Relaxed structures: CoMnS3

Films of CoMnS3 with (010) faces were cut to different thicknesses. Each has the bulk's composition, and bare surfaces. Indices refer to the conventional cell of the ordered crystal (P21/m). The in-plane lattice was held at the bulk's, and all atoms relaxed.

The (010) surface of CoMnS3 (P21/m), 6.5 Å film, spin-polarized, relaxed in PBEsol (doubtful):
20
Lattice="7.7871 -0.0002 0 -1.42 5.6576 0 0 0 17.8955" pbc="T T F"
S 6.963 1.958 6.189
S 1.021 5.341 6.219
S 4.161 2.718 6.584
Co 2.696 4.279 7.02
Mn 0.229 3.541 7.062
Co 3.277 1.011 7.772
S 1.87 2.645 8.039
Mn 5.826 2.271 8.122
S 3.755 5.645 8.226
S 6.635 4.314 8.448
S -0.268 1.343 9.447
S 2.612 0.012 9.669
Mn 0.541 3.386 9.773
S 4.497 3.013 9.857
Co 3.091 4.646 10.124
Mn 6.138 2.116 10.834
Co 3.671 1.378 10.875
S 2.206 2.939 11.311
S 5.346 0.316 11.676
S -0.596 3.699 11.707

The (010) surface of CoMnS3 (P21/m), 6.5 Å film, spin-polarized, relaxed in r2SCAN (doubtful):
20
Lattice="8.4301 0.0714 0 -1.4853 5.6602 0 0 0 17.8955" pbc="T T F"
S 1.59 5.381 5.937
S 7.631 1.76 6.169
S 4.669 2.624 6.489
Mn 0.363 3.523 6.553
Co 3.223 4.245 6.895
Co 3.612 1.035 7.746
S 2.027 2.637 7.899
Mn 6.407 2.263 8.038
S -1.04 4.269 8.207
S 4.068 5.699 8.294
S 2.877 0.033 9.602
S 7.984 1.463 9.689
Mn 0.537 3.469 9.857
S 4.918 3.095 9.996
Co 3.333 4.696 10.149
Co 3.722 1.487 11.001
Mn 6.582 2.208 11.342
S 2.275 3.108 11.407
S -0.686 3.972 11.727
S 5.354 0.351 11.958

The (010) surface of CoMnS3 (P21/m), 8.2 Å film, spin-polarized, relaxed in PBEsol (doubtful):
25
Lattice="7.7871 -0.0002 0 -1.42 5.6576 0 0 0 19.5273" pbc="T T F"
S -0.444 1.838 6.287
S 1.202 5.458 6.301
S 4.264 2.681 6.517
Co 2.852 4.267 6.978
Mn 0.361 3.605 7.087
Co 3.511 1.109 7.949
Mn 5.967 2.251 7.984
S 3.955 5.589 8.124
S 1.979 2.802 8.207
S 6.618 4.362 8.322
S 2.792 0.026 9.764
S 7.337 1.551 9.764
S 4.479 2.618 9.764
Mn 0.444 3.601 9.764
Co 3.078 4.335 9.764
S 6.618 4.362 11.206
S 1.979 2.802 11.32
S 3.955 5.589 11.404
Mn 5.967 2.251 11.544
Co 3.511 1.109 11.578
Mn 0.361 3.605 12.44
Co 2.852 4.267 12.549
S 4.264 2.681 13.01
S -0.444 1.838 13.241
S 1.202 5.458 13.226

The (010) surface of CoMnS3 (P21/m), 8.2 Å film, spin-polarized, relaxed in r2SCAN (doubtful):
25
Lattice="8.4301 0.0714 0 -1.4853 5.6602 0 0 0 19.5273" pbc="T T F"
S 7.893 1.783 6.244
S 1.576 5.615 6.153
S 4.698 2.633 6.418
Mn 0.471 3.652 6.636
Co 3.247 4.281 6.738
Mn 6.445 2.289 7.947
Co 3.837 1.223 7.99
S 7.25 4.459 8.026
S 2.172 2.862 8.147
S 4.191 5.595 8.155
S 3.024 0.07 9.764
S 7.84 1.663 9.764
S 4.723 2.618 9.764
Mn 0.329 3.693 9.764
Co 3.269 4.315 9.764
S 2.172 2.862 11.38
S 4.191 5.595 11.373
Co 3.837 1.223 11.537
S 7.25 4.459 11.501
Mn 6.445 2.289 11.58
Co 3.247 4.281 12.789
Mn 0.471 3.652 12.891
S 4.698 2.633 13.109
S 7.893 1.783 13.283
S 1.576 5.615 13.374

The (010) surface of CoMnS3 (P21/m), 11.4 Å film, spin-polarized, relaxed in PBEsol (doubtful):
35
Lattice="7.7871 -0.0002 0 -1.42 5.6576 0 0 0 22.791" pbc="T T F"
S 7.281 1.854 6.283
S 1.135 5.41 6.255
S 4.25 2.684 6.498
Co 2.822 4.267 6.944
Mn 0.326 3.596 7.107
Co 3.441 1.078 7.826
Mn 5.938 2.23 8.012
S 3.915 5.607 8.094
S 1.99 2.79 8.184
S 6.593 4.348 8.376
S 2.762 0.078 9.697
S -0.368 1.505 9.713
Co 3.026 4.351 9.726
S 4.485 2.667 9.816
Mn 0.457 3.597 9.752
Co 3.519 1.29 11.396
Mn 6.044 2.152 11.396
S 1.984 2.997 11.396
S -0.938 4.247 11.396
S 3.777 5.53 11.396
S 4.485 2.667 12.975
Mn 0.457 3.597 13.039
S 2.762 0.078 13.094
S -0.368 1.505 13.078
Co 3.026 4.351 13.065
S 6.593 4.348 14.415
S 1.99 2.79 14.607
S 3.915 5.607 14.697
Mn 5.938 2.23 14.779
Co 3.441 1.078 14.965
Mn 0.326 3.596 15.684
Co 2.822 4.267 15.847
S 4.25 2.684 16.293
S 7.281 1.854 16.508
S 1.135 5.41 16.536

The (010) surface of CoMnS3 (P21/m), 11.4 Å film, spin-polarized, relaxed in r2SCAN (doubtful):
35
Lattice="8.4301 0.0714 0 -1.4853 5.6602 0 0 0 22.791" pbc="T T F"
S 7.914 1.816 6.126
S 1.57 5.644 6.09
S 4.713 2.637 6.332
Mn 0.488 3.675 6.567
Co 3.254 4.293 6.651
Mn 6.474 2.268 7.845
Co 3.825 1.247 7.921
S 7.276 4.44 7.979
S 2.171 2.881 8.081
S 4.171 5.614 8.094
S 7.911 1.577 9.616
S 2.984 0.114 9.673
S 4.712 2.622 9.67
Mn 0.374 3.644 9.7
Co 3.203 4.315 9.692
Co 3.811 1.323 11.396
Mn 6.466 2.129 11.396
S 2.229 3.021 11.396
S -1.116 4.257 11.396
S 4.004 5.497 11.396
S 2.984 0.114 13.118
S 4.712 2.622 13.121
Mn 0.374 3.644 13.091
Co 3.203 4.315 13.099
S 7.911 1.577 13.175
S 2.171 2.881 14.71
S 4.171 5.614 14.697
S 7.276 4.44 14.812
Co 3.825 1.247 14.87
Mn 6.474 2.268 14.946
Co 3.254 4.293 16.14
Mn 0.488 3.675 16.224
S 4.713 2.637 16.459
S 7.914 1.816 16.665
S 1.57 5.644 16.701
